Crystal record: PtGe2O4 (P21/c)

This crystal was built from NiC2O4 (P21/c) by replacing Ni by Pt, then replacing C by Ge.

VASP relaxed the cell in r2SCAN+rVV10, with PBE PAW potentials (O, Ge_d, Pt), a 520 eV cutoff, Gaussian smearing of 0.02 eV. That geometry also served for G0W0@HSE06 (VASP).

Computing times, on virtual CPUs of a shared Intel Xeon server
Method | k-points | One run
r2SCAN+rVV10 (VASP) | 5×5×5 | 4.3 min on 6 CPUs
r2SCAN+rVV10 (VASP, second run) | 5×5×5 | 3.5 min on 4 CPUs
mTASK (VASP) | 5×5×5 | 25 min on 2 CPUs
HSE06 (VASP) | 3×3×3 | 14 min on 16 CPUs
CAM-B3LYP (VASP) | 3×3×3 | 18 min on 16 CPUs
G0W0@HSE06 (VASP) | 2×2×2 | 14 min on 16 CPUs
evGW@r2SCAN (VASP) | 2×2×2 | 9.2 min on 16 CPUs
One run is the wall time to compute the 14-atom cell from scratch, at fixed geometry with those k-points, plus any analysis of its bands, orbitals and charges, which differs between methods. Semilocal runs correct the energies, forces and stresses of CAM-B3LYP (VASP) for a coarse k-mesh, and a single run's time leaves them out.

An atom moved by 0.9 Å as the cell relaxed, so its bonds may not be those that it was built with. The cell's proportions changed by 46% as it relaxed. The G0W0@HSE06 gap is rough, as its basis and k-mesh aren't fully converged. Spin-orbit coupling is left out of the properties listed below, though the crystal holds Pt. Optical values are for the mean permittivity over polarisations, from direct transitions, broadened by 0.1 eV or more, and lack excitons, local fields and phonons. They have a k-mesh of their own (8×8×8), which can leave them a few per cent off. For G0W0@HSE06 they come from the transitions of r2SCAN+rVV10, all moved by the difference between the direct gaps, which can jump by a few tenths of an eV where that gap changes its k-point or its bands. The onset of absorption is not the band gap. In tests on known crystals, it was typically 23% too low in PBEsol and 8% too low in r2SCAN.

data_PtGe2O4
_symmetry_space_group_name_H-M 'P21/c'
_symmetry_Int_Tables_number 14
_cell_length_a 4.879
_cell_length_b 5.937
_cell_length_c 6.35
_cell_angle_alpha 90
_cell_angle_beta 115.37
_cell_angle_gamma 90
loop_
_atom_site_label
_atom_site_fract_x
_atom_site_fract_y
_atom_site_fract_z
Ge1 0.3331 0.5219 0.0968
O1 0.6009 0.331 0.3541
O2 0.0269 0.4855 0.1925
Pt1 0 0 0

Property | Method and value
Band gap (eV) | r2SCAN+rVV10 gives 0.66, G0W0@HSE06 gives 2.00
Formation energy (eV/atom) | r2SCAN+rVV10 gives −1.156
Volume per atom (Å³) | r2SCAN+rVV10 gives 11.87
Onset of strong absorption (10 per μm), in eV | r2SCAN+rVV10 gives 2.43, G0W0@HSE06 gives 3.28

In r2SCAN+rVV10 the gap is indirect; the valence edge is mainly O p and Pt d; the conduction edge is mainly Pt d and Ge s. evGW@r2SCAN tends to overestimate gaps. The self-consistent evGW@r2SCAN in the program VASP gives a band gap of 1.83 eV. CAM-B3LYP typically makes a semiconductor's gap 2.5 eV too wide. The hybrid CAM-B3LYP in the program VASP disagrees on the band gap, giving 4.34 eV.